Relaxed structures: TaNbN2

In TaNbN2, one N atom in 24 was replaced by C, O or S. All runs used one cell of 48 atoms, in which the atoms and the lattice relaxed.

C substituting for N in TaNbN2 (P-6m2), 1 in 24, relaxed in r2SCAN:
{"group": "R3", "cell": {"a": 10.272, "c": 16.766}, "sites": [["C", "3a", 0, 0, 0.9167], ["N", "3a", 0, 0, 0.0832], ["N", "3a", 0, 0, 0.2506], ["N", "3a", 0, 0, 0.416], ["N", "3a", 0, 0, 0.5842], ["N", "3a", 0, 0, 0.7489], ["N", "9b", 0, 0.5, 0.9173], ["N", "9b", 0.0006, 0.4999, 0.0826], ["N", "9b", 0.0016, 0.5008, 0.2507], ["N", "9b", 0.1665, 0.8326, 0.0829], ["N", "9b", 0.1666, 0.8333, 0.7494], ["N", "9b", 0.1673, 0.8323, 0.9173], ["Nb", "9b", 0.0001, 0.3332, 0.1665], ["Nb", "9b", 0.0002, 0.8335, 0.1665], ["Nb", "9b", 0.1663, 0.1662, 0.8341], ["Nb", "9b", 0.1666, 0.1665, 0.5], ["Ta", "9b", 0.0001, 0.1666, 0.3334], ["Ta", "9b", 0.0001, 0.1665, 0.9992], ["Ta", "9b", 0.0003, 0.6669, 0.3335], ["Ta", "9b", 0.1667, 0.4999, 0.3335]]}

C substituting for N in TaNbN2 (P-6m2), 1 in 24, relaxed in PBEsol:
{"group": "R3", "cell": {"a": 10.243, "c": 16.565}, "sites": [["C", "3a", 0, 0, 0.0834], ["N", "3a", 0, 0, 0.2509], ["N", "3a", 0, 0, 0.416], ["N", "3a", 0, 0, 0.5839], ["N", "3a", 0, 0, 0.7496], ["N", "3a", 0, 0, 0.9167], ["N", "9b", 0, 0.5, 0.0828], ["N", "9b", 0, 0.5, 0.5838], ["N", "9b", 0.0006, 0.5007, 0.2504], ["N", "9b", 0.0014, 0.5009, 0.4161], ["N", "9b", 0.1665, 0.334, 0.2506], ["N", "9b", 0.1673, 0.3347, 0.0827], ["Nb", "9b", 0.0001, 0.8335, 0.5], ["Nb", "9b", 0.0001, 0.8336, 0.166], ["Nb", "9b", 0.0003, 0.3335, 0.5001], ["Nb", "9b", 0.1668, 0.1666, 0.8335], ["Ta", "9b", 0.0001, 0.6665, 0.9999], ["Ta", "9b", 0.0001, 0.1667, 0.3331], ["Ta", "9b", 0.1665, 0.0001, 0.0008], ["Ta", "9b", 0.1666, 0, 0.6666]]}

O substituting for N in TaNbN2 (P-6m2), 1 in 24, relaxed in r2SCAN:
{"group": "R3", "cell": {"a": 10.243, "c": 16.872}, "sites": [["N", "3a", 0, 0, 0.0825], ["N", "3a", 0, 0, 0.2507], ["N", "3a", 0, 0, 0.416], ["N", "3a", 0, 0, 0.5838], ["N", "3a", 0, 0, 0.7495], ["N", "9b", 0.0001, 0.5003, 0.0825], ["N", "9b", 0.002, 0.5008, 0.584], ["N", "9b", 0.1665, 0.3335, 0.0828], ["N", "9b", 0.1666, 0.3333, 0.7493], ["N", "9b", 0.1667, 0.8333, 0.2506], ["N", "9b", 0.1676, 0.3353, 0.5839], ["Nb", "9b", 0.0001, 0.8336, 0.1669], ["Nb", "9b", 0.0006, 0.3337, 0.5002], ["Nb", "9b", 0.1643, 0.6667, 0.4984], ["Nb", "9b", 0.1665, 0.1664, 0.5001], ["O", "3a", 0, 0, 0.918], ["Ta", "9b", 0, 0.169, 0.0017], ["Ta", "9b", 0.0002, 0.6672, 0.9998], ["Ta", "9b", 0.0002, 0.1666, 0.3332], ["Ta", "9b", 0.1665, 0.0002, 0.6664]]}

O substituting for N in TaNbN2 (P-6m2), 1 in 24, relaxed in PBEsol:
{"group": "R3", "cell": {"a": 10.217, "c": 16.657}, "sites": [["N", "3a", 0, 0, 0.0824], ["N", "3a", 0, 0, 0.2506], ["N", "3a", 0, 0, 0.4161], ["N", "3a", 0, 0, 0.5837], ["N", "3a", 0, 0, 0.7498], ["N", "9b", 0.0003, 0.5003, 0.0826], ["N", "9b", 0.0018, 0.5007, 0.5839], ["N", "9b", 0.1666, 0.3336, 0.083], ["N", "9b", 0.1666, 0.3334, 0.7494], ["N", "9b", 0.1667, 0.8333, 0.2505], ["N", "9b", 0.1675, 0.3351, 0.5838], ["Nb", "9b", 0.0001, 0.8336, 0.1669], ["Nb", "9b", 0.0005, 0.3337, 0.5001], ["Nb", "9b", 0.1642, 0.6667, 0.4984], ["Nb", "9b", 0.1665, 0.1664, 0.5001], ["O", "3a", 0, 0, 0.9179], ["Ta", "9b", 0, 0.1689, 0.0017], ["Ta", "9b", 0.0001, 0.6671, 0.9998], ["Ta", "9b", 0.0001, 0.1666, 0.3332], ["Ta", "9b", 0.1665, 0.0002, 0.6664]]}

S substituting for N in TaNbN2 (P-6m2), 1 in 24, relaxed in r2SCAN:
{"group": "R3", "cell": {"a": 10.309, "c": 16.964}, "sites": [["N", "3a", 0, 0, 0.0853], ["N", "3a", 0, 0, 0.2512], ["N", "3a", 0, 0, 0.416], ["N", "3a", 0, 0, 0.5835], ["N", "3a", 0, 0, 0.7466], ["N", "9b", 0, 0.5001, 0.9174], ["N", "9b", 0.0012, 0.5008, 0.2507], ["N", "9b", 0.0026, 0.5009, 0.0817], ["N", "9b", 0.1667, 0.3334, 0.7493], ["N", "9b", 0.1672, 0.3346, 0.9177], ["N", "9b", 0.1675, 0.8317, 0.0835], ["Nb", "9b", 0.0007, 0.3335, 0.5006], ["Nb", "9b", 0.0009, 0.835, 0.1676], ["Nb", "9b", 0.1576, 0.6671, 0.4951], ["Nb", "9b", 0.1658, 0.1651, 0.5], ["S", "3a", 0, 0, 0.9165], ["Ta", "9b", 0.0003, 0.1758, 0.0046], ["Ta", "9b", 0.0005, 0.6671, 0.9995], ["Ta", "9b", 0.0008, 0.166, 0.3333], ["Ta", "9b", 0.166, 0.001, 0.6658]]}

S substituting for N in TaNbN2 (P-6m2), 1 in 24, relaxed in PBEsol:
{"group": "R3", "cell": {"a": 10.284, "c": 16.732}, "sites": [["N", "3a", 0, 0, 0.085], ["N", "3a", 0, 0, 0.251], ["N", "3a", 0, 0, 0.4161], ["N", "3a", 0, 0, 0.5835], ["N", "3a", 0, 0, 0.7471], ["N", "9b", 0, 0.5001, 0.9173], ["N", "9b", 0.0011, 0.5006, 0.2507], ["N", "9b", 0.003, 0.5007, 0.0818], ["N", "9b", 0.1667, 0.3334, 0.7494], ["N", "9b", 0.1672, 0.3344, 0.9175], ["N", "9b", 0.1672, 0.831, 0.0837], ["Nb", "9b", 0.0004, 0.3334, 0.5005], ["Nb", "9b", 0.0009, 0.8349, 0.1675], ["Nb", "9b", 0.1575, 0.6673, 0.4951], ["Nb", "9b", 0.1657, 0.1651, 0.5001], ["S", "3a", 0, 0, 0.9163], ["Ta", "9b", 0.0004, 0.6669, 0.9995], ["Ta", "9b", 0.0005, 0.1759, 0.0047], ["Ta", "9b", 0.0006, 0.1658, 0.3333], ["Ta", "9b", 0.1662, 0.001, 0.6659]]}
